Relaxed structures: In2Ga3Al3N8

Biaxial strain was applied to In2Ga3Al3N8 in the (100) plane. Positive strain is tensile. Indices refer to the conventional cell of the ordered crystal (Pm). The atoms and the rest of the lattice relaxed, so that the only stress is the imposed one.

In2Ga3Al3N8 (Pm), -1% biaxial strain in the (100) plane, relaxed in PBEsol (VASP):
{"group": "Pm", "cell": {"a": 7.646, "b": 3.197, "c": 7.763, "beta": 93.35}, "sites": [["Al", "1a", 0.0925, 0, 0.4271], ["Al", "1b", 0.3276, 0.5, 0.1664], ["Al", "1b", 0.8395, 0.5, 0.6675], ["Ga", "1a", 0.1713, 0, 0.828], ["Ga", "1a", 0.5732, 0, 0.9059], ["Ga", "1b", 0.4129, 0.5, 0.5837], ["In", "1a", 0.6654, 0, 0.3395], ["In", "1b", 0.9246, 0.5, 0.0803], ["N", "1a", 0.273, 0, 0.6071], ["N", "1a", 0.3476, 0, 0.0257], ["N", "1a", 0.7512, 0, 0.0888], ["N", "1a", 0.8735, 0, 0.5369], ["N", "1b", 0.0293, 0.5, 0.8352], ["N", "1b", 0.1174, 0.5, 0.2918], ["N", "1b", 0.4917, 0.5, 0.3548], ["N", "1b", 0.6092, 0.5, 0.7614]]}

In2Ga3Al3N8 (Pm), -0.5% biaxial strain in the (100) plane, relaxed in PBEsol (VASP):
{"group": "Pm", "cell": {"a": 7.684, "b": 3.213, "c": 7.73, "beta": 93.35}, "sites": [["Al", "1a", 0.0925, 0, 0.427], ["Al", "1b", 0.3275, 0.5, 0.1661], ["Al", "1b", 0.8398, 0.5, 0.6674], ["Ga", "1a", 0.1709, 0, 0.8283], ["Ga", "1a", 0.5733, 0, 0.9058], ["Ga", "1b", 0.4123, 0.5, 0.5839], ["In", "1a", 0.6643, 0, 0.34], ["In", "1b", 0.9237, 0.5, 0.0808], ["N", "1a", 0.2733, 0, 0.6069], ["N", "1a", 0.3479, 0, 0.0256], ["N", "1a", 0.7517, 0, 0.0887], ["N", "1a", 0.8736, 0, 0.5368], ["N", "1b", 0.0298, 0.5, 0.8351], ["N", "1b", 0.1177, 0.5, 0.2918], ["N", "1b", 0.4921, 0.5, 0.3545], ["N", "1b", 0.6094, 0.5, 0.7611]]}

In2Ga3Al3N8 (Pm), +0.5% biaxial strain in the (100) plane, relaxed in PBEsol (VASP):
{"group": "Pm", "cell": {"a": 7.665, "b": 3.246, "c": 7.762, "beta": 93.33}, "sites": [["Al", "1a", 0.4268, 0, 0.0925], ["Al", "1b", 0.1656, 0.5, 0.3272], ["Al", "1b", 0.6672, 0.5, 0.8403], ["Ga", "1a", 0.8289, 0, 0.1702], ["Ga", "1a", 0.9055, 0, 0.5736], ["Ga", "1b", 0.5844, 0.5, 0.4113], ["In", "1a", 0.341, 0, 0.6623], ["In", "1b", 0.0819, 0.5, 0.922], ["N", "1a", 0.0256, 0, 0.3486], ["N", "1a", 0.0885, 0, 0.7528], ["N", "1a", 0.5367, 0, 0.8738], ["N", "1a", 0.6065, 0, 0.2739], ["N", "1b", 0.2918, 0.5, 0.1182], ["N", "1b", 0.3538, 0.5, 0.4928], ["N", "1b", 0.7608, 0.5, 0.6097], ["N", "1b", 0.835, 0.5, 0.0308]]}

In2Ga3Al3N8 (Pm), +1% biaxial strain in the (100) plane, relaxed in PBEsol (VASP):
{"group": "Pm", "cell": {"a": 7.633, "b": 3.262, "c": 7.8, "beta": 93.32}, "sites": [["Al", "1a", 0.4267, 0, 0.0924], ["Al", "1b", 0.1654, 0.5, 0.327], ["Al", "1b", 0.6671, 0.5, 0.8405], ["Ga", "1a", 0.8293, 0, 0.1699], ["Ga", "1a", 0.9054, 0, 0.5738], ["Ga", "1b", 0.5846, 0.5, 0.4108], ["In", "1a", 0.3415, 0, 0.6613], ["In", "1b", 0.0824, 0.5, 0.9212], ["N", "1a", 0.0256, 0, 0.3488], ["N", "1a", 0.0884, 0, 0.7534], ["N", "1a", 0.5366, 0, 0.8738], ["N", "1a", 0.6062, 0, 0.2743], ["N", "1b", 0.2919, 0.5, 0.1184], ["N", "1b", 0.3534, 0.5, 0.4932], ["N", "1b", 0.7606, 0.5, 0.6098], ["N", "1b", 0.8349, 0.5, 0.0313]]}

In2Ga3Al3N8 (Pm), +1% biaxial strain in the (100) plane, other dimensions held, relaxed in PBEsol (VASP):
{"group": "Pm", "cell": {"a": 7.699, "b": 3.262, "c": 7.8, "beta": 93.38}, "sites": [["Al", "1a", 0.4268, 0, 0.0923], ["Al", "1b", 0.1659, 0.5, 0.3271], ["Al", "1b", 0.667, 0.5, 0.8404], ["Ga", "1a", 0.8289, 0, 0.1703], ["Ga", "1a", 0.9057, 0, 0.5739], ["Ga", "1b", 0.5843, 0.5, 0.4113], ["In", "1a", 0.3408, 0, 0.6619], ["In", "1b", 0.0816, 0.5, 0.9218], ["N", "1a", 0.0257, 0, 0.3486], ["N", "1a", 0.0887, 0, 0.7531], ["N", "1a", 0.5365, 0, 0.8736], ["N", "1a", 0.6064, 0, 0.2738], ["N", "1b", 0.2917, 0.5, 0.1182], ["N", "1b", 0.354, 0.5, 0.4929], ["N", "1b", 0.7609, 0.5, 0.6097], ["N", "1b", 0.835, 0.5, 0.0308]]}
